Relaxed structures: Ti3Sn2N5

Films of Ti3Sn2N5 with (100) faces were cut to different thicknesses. Each has the bulk's composition, and bare surfaces. Indices refer to the conventional cell of the ordered crystal (C2/m). The in-plane lattice was held at the bulk's, and all atoms relaxed.

The (100) surface of Ti3Sn2N5 (C2/m), 5.0 Å film, relaxed in PBEsol:
10
Lattice="7.7371 0 0 0 3.0731 0 0 0 16.7598" pbc="T T F"
Sn 0.317 0 6.421
N 4.394 0 6.963
N 1.731 1.537 7.578
Ti 5.31 1.537 7.616
Ti 2.961 0 8.38
N 6.83 0 8.38
Ti 0.613 1.537 9.144
N 4.192 1.537 9.181
N 1.529 0 9.797
Sn 5.606 0 10.338

The (100) surface of Ti3Sn2N5 (C2/m), 10.0 Å film, relaxed in PBEsol:
20
Lattice="7.7371 0 0 0 3.0731 0 0 0 21.7612" pbc="T T F"
Sn 7.383 0 5.708
N 4.07 0 6.492
N 1.165 1.537 6.899
Ti 4.885 1.537 7.366
Ti 2.512 0 7.57
N 6.452 0 7.781
Ti 0.025 1.537 8.382
N 3.43 1.537 8.568
N 1.024 0 9.351
Sn 2.372 1.537 10.497
Sn 6.512 0 11.264
N 0.123 1.537 12.411
N 5.454 0 13.193
Ti 1.122 0 13.379
N 2.433 1.537 13.98
Ti 6.372 1.537 14.191
Ti 3.999 0 14.396
N 7.719 0 14.862
N 4.814 1.537 15.27
Sn 1.501 1.537 16.053

The (100) surface of Ti3Sn2N5 (C2/m), 15.0 Å film, relaxed in PBEsol:
30
Lattice="7.7371 0 0 0 3.0731 0 0 0 26.7625" pbc="T T F"
Sn 7.013 0 5.197
N 3.667 0 5.997
N 0.779 1.537 6.39
Ti 4.483 1.537 6.862
Ti 2.117 0 7.093
N 6.059 0 7.261
Ti 7.369 1.537 7.868
N 3.038 1.537 8.078
N 0.625 0 8.824
Sn 1.948 1.537 10.033
Sn 6.07 0 10.641
N 7.374 1.537 11.927
N 4.831 0 12.479
Ti 0.675 0 13.018
N 2.054 1.537 13.381
Ti 5.923 1.537 13.381
Ti 3.434 0 13.744
N 7.015 0 14.283
N 4.471 1.537 14.835
Sn 5.775 0 16.122
Sn 2.16 1.537 16.73
N 3.483 0 17.939
N 1.07 1.537 18.684
Ti 4.477 1.537 18.895
N 5.787 0 19.501
Ti 1.991 0 19.67
Ti 7.363 1.537 19.9
N 3.329 1.537 20.373
N 0.441 0 20.766
Sn 4.833 0 21.566

The (100) surface of Ti3Sn2N5 (C2/m), 20.0 Å film, relaxed in PBEsol:
40
Lattice="7.7371 0 0 0 3.0731 0 0 0 31.7639" pbc="T T F"
Sn 7.162 0 4.699
N 3.841 0 5.488
N 0.938 1.537 5.89
Ti 4.654 1.537 6.36
Ti 2.284 0 6.571
N 6.225 0 6.77
Ti 7.534 1.537 7.372
N 3.201 1.537 7.566
N 0.795 0 8.338
Sn 2.132 1.537 9.501
Sn 6.268 0 10.232
N 7.595 1.537 11.402
N 5.166 0 12.131
Ti 0.863 0 12.396
N 2.189 1.537 12.955
Ti 6.133 1.537 13.118
Ti 3.73 0 13.343
N 7.412 0 13.831
N 4.576 1.537 14.26
Sn 1.347 1.537 15.154
Sn 5.723 0 16.61
N 2.494 0 17.504
N 7.395 1.537 17.933
Ti 3.34 1.537 18.421
Ti 0.937 0 18.645
N 4.881 0 18.809
Ti 6.207 1.537 19.368
N 1.904 1.537 19.633
N 7.212 0 20.362
Sn 0.802 1.537 21.532
Sn 4.937 0 22.263
N 6.275 1.537 23.426
N 3.869 0 24.198
Ti 7.273 0 24.392
N 0.845 1.537 24.994
Ti 4.786 1.537 25.193
Ti 2.416 0 25.404
N 6.131 0 25.873
N 3.229 1.537 26.276
Sn 7.645 1.537 27.065
